Trigonal SnCu2Zn3O6 from first principles

This crystal was derived from MgCd2Zn3O6 (P31m; itself made from ZnO by substitution) by replacing Cd by Cu, then replacing Mg by Sn.

Structure relaxed by r2SCAN in our DFT code. Relaxed separately: PBEsol (our DFT code) and the machine-learned potential MACE-MPA-0.

Computing times, on virtual CPUs of a shared AMD EPYC server
Method | k-points | One run
r2SCAN (our DFT code) | 7×7×7 | 1.8 min on 1 CPU
PBEsol (our DFT code) | 7×7×7 | 56 s on 1 CPU
r2SCAN (our DFT code, second run) | 7×7×7 | 65 s on 1 CPU
MN15-L (VASP) | 7×7×7 | not given
HSE06 (our DFT code) | 7×7×7 | 86 s on 8 CPUs
HSE06 (VASP) | 6×6×6 | not given
MACE-MPA-0 | n/a | under 1 s on 1 CPU
One run is the wall time to compute the 12-atom cell from scratch, at fixed geometry with those k-points, plus any analysis of its bands, orbitals and charges, which differs between methods. HSE06 (VASP) takes its exact exchange from every second k-point along each axis.

A machine-learned potential finds that this structure, once disturbed, distorts and gains at least 5 meV per atom.

Property | Method and value
Formation energy (eV/atom) | r2SCAN gives −1.211, PBEsol gives −1.089, MACE-MPA-0 gives −1.205
Volume per atom (Å³) | r2SCAN gives 12.49, PBEsol gives 12.39, MACE-MPA-0 gives 13.05
Highest TO phonon at Γ (cm⁻¹) | PBEsol gives 576, MACE-MPA-0 gives 528

It has no band gap in r2SCAN.

At 0 K, r2SCAN finds a vibration that is very soft or unstable.

{"space_group": "P31m (No. 157)", "abc_angstrom": [5.616, 5.616, 5.489], "angles": [90, 90, 120], "sites": [["O", "3c", 0, 0.6742, 0.8573], ["O", "2b", 0.3333, 0.6667, 0.3903], ["O", "1a", 0, 0, 0.3625], ["Sn", "1a", 0, 0, 0.9942], ["Zn", "3c", 0, 0.6556, 0.5011], ["Cu", "2b", 0.3333, 0.6667, 0.0347]]}

Zn has 4 O at 1.94 to 2.08 Å; Cu has 4 O at 1.95 to 2.13 Å; Sn has 4 O at 1.98 to 2.02 Å.